Relaxed structures: InGa3P2As2

In InGa3P2As2, one In atom in 4 (next to 2 As and 2 P) was replaced by Sn or Pb. All runs used one cell of 32 atoms, in which the atoms and the lattice relaxed.

InGa3P2As2 (Pmm2), relaxed in r2SCAN (VASP):
{"group": "Pmm2", "cell": {"a": 4.006, "b": 8.007, "c": 11.358}, "sites": [["As", "1a", 0, 0, 0.3831], ["As", "1a", 0, 0, 0.8758], ["As", "2h", 0.5, 0.2417, 0.1302], ["Ga", "1c", 0.5, 0, 0.0011], ["Ga", "1c", 0.5, 0, 0.5087], ["Ga", "2g", 0, 0.2478, 0.7457], ["Ga", "2g", 0, 0.2492, 0.2542], ["In", "1d", 0.5, 0.5, 0.5005], ["In", "1d", 0.5, 0.5, 0.9905], ["P", "1b", 0, 0.5, 0.3648], ["P", "1b", 0, 0.5, 0.8549], ["P", "2h", 0.5, 0.2397, 0.6302]]}

InGa3P2As2 (Pmm2), relaxed in PBEsol (VASP):
{"group": "Pmm2", "cell": {"a": 3.999, "b": 7.99, "c": 11.327}, "sites": [["As", "1a", 0, 0, 0.3834], ["As", "1a", 0, 0, 0.8753], ["As", "2h", 0.5, 0.242, 0.1302], ["Ga", "1c", 0.5, 0, 0.0007], ["Ga", "1c", 0.5, 0, 0.5091], ["Ga", "2g", 0, 0.2481, 0.7454], ["Ga", "2g", 0, 0.2493, 0.2545], ["In", "1d", 0.5, 0.5, 0.5006], ["In", "1d", 0.5, 0.5, 0.9903], ["P", "1b", 0, 0.5, 0.3652], ["P", "1b", 0, 0.5, 0.8549], ["P", "2h", 0.5, 0.2401, 0.6302]]}

Sn substituting for In (next to 2 As and 2 P) in InGa3P2As2 (Pmm2), 1 in 4, relaxed in r2SCAN (VASP):
{"group": "Fmm2", "cell": {"a": 8.047, "b": 16.066, "c": 22.746}, "sites": [["As", "8b", 0.25, 0.25, 0.1877], ["As", "8b", 0.25, 0.25, 0.4418], ["As", "8c", 0, 0.13, 0.3152], ["As", "8c", 0, 0.1302, 0.8159], ["Ga", "8c", 0, 0.2498, 0.0044], ["Ga", "8c", 0, 0.2499, 0.2497], ["Ga", "16e", 0.2482, 0.1254, 0.3779], ["Ga", "16e", 0.2498, 0.1271, 0.6221], ["In", "4a", 0, 0, 0.0005], ["In", "4a", 0, 0, 0.2465], ["In", "4a", 0, 0, 0.5004], ["P", "8c", 0, 0.1301, 0.0652], ["P", "8c", 0, 0.1302, 0.565], ["P", "8d", 0.2468, 0, 0.1765], ["P", "8d", 0.25, 0, 0.9327], ["Sn", "4a", 0, 0, 0.7445]]}

Sn substituting for In (next to 2 As and 2 P) in InGa3P2As2 (Pmm2), 1 in 4, relaxed in PBEsol (VASP):
{"group": "Fmm2", "cell": {"a": 8.038, "b": 16.03, "c": 22.673}, "sites": [["As", "8b", 0.25, 0.25, 0.1875], ["As", "8b", 0.25, 0.25, 0.4419], ["As", "8c", 0, 0.13, 0.3152], ["As", "8c", 0, 0.1302, 0.8159], ["Ga", "8c", 0, 0.2496, 0.0046], ["Ga", "8c", 0, 0.2499, 0.2494], ["Ga", "16e", 0.248, 0.1252, 0.3779], ["Ga", "16e", 0.2494, 0.1269, 0.622], ["In", "4a", 0, 0, 0.0005], ["In", "4a", 0, 0, 0.2464], ["In", "4a", 0, 0, 0.5003], ["P", "8c", 0, 0.1297, 0.0654], ["P", "8c", 0, 0.13, 0.5649], ["P", "8d", 0.2473, 0, 0.1767], ["P", "8d", 0.2499, 0, 0.9329], ["Sn", "4a", 0, 0, 0.7446]]}

Pb substituting for In (next to 2 As and 2 P) in InGa3P2As2 (Pmm2), 1 in 4, relaxed in r2SCAN (VASP):
{"group": "Fmm2", "cell": {"a": 8.039, "b": 16.086, "c": 22.886}, "sites": [["As", "8b", 0.25, 0.25, 0.1879], ["As", "8b", 0.25, 0.25, 0.4423], ["As", "8c", 0, 0.1289, 0.3155], ["As", "8c", 0, 0.1346, 0.8186], ["Ga", "8c", 0, 0.2491, 0.2506], ["Ga", "8c", 0, 0.2497, 0.5042], ["Ga", "16e", 0.2482, 0.126, 0.3784], ["Ga", "16e", 0.2483, 0.1273, 0.1216], ["In", "4a", 0, 0, 0.0006], ["In", "4a", 0, 0, 0.2462], ["In", "4a", 0, 0, 0.5005], ["P", "8c", 0, 0.1302, 0.565], ["P", "8c", 0, 0.1314, 0.0639], ["P", "8d", 0.2361, 0, 0.1734], ["P", "8d", 0.25, 0, 0.9328], ["Pb", "4a", 0, 0, 0.7443]]}

Pb substituting for In (next to 2 As and 2 P) in InGa3P2As2 (Pmm2), 1 in 4, relaxed in PBEsol (VASP):
{"group": "Fmm2", "cell": {"a": 8.029, "b": 16.049, "c": 22.81}, "sites": [["As", "8b", 0.25, 0.25, 0.1875], ["As", "8b", 0.25, 0.25, 0.4423], ["As", "8c", 0, 0.1291, 0.3154], ["As", "8c", 0, 0.1346, 0.8184], ["Ga", "8c", 0, 0.249, 0.25], ["Ga", "8c", 0, 0.2498, 0.5045], ["Ga", "16e", 0.248, 0.1258, 0.3784], ["Ga", "16e", 0.2486, 0.127, 0.1216], ["In", "4a", 0, 0, 0.0006], ["In", "4a", 0, 0, 0.2462], ["In", "4a", 0, 0, 0.5004], ["P", "8c", 0, 0.1299, 0.565], ["P", "8c", 0, 0.1309, 0.0642], ["P", "8d", 0.2375, 0, 0.174], ["P", "8d", 0.2499, 0, 0.9329], ["Pb", "4a", 0, 0, 0.7446]]}
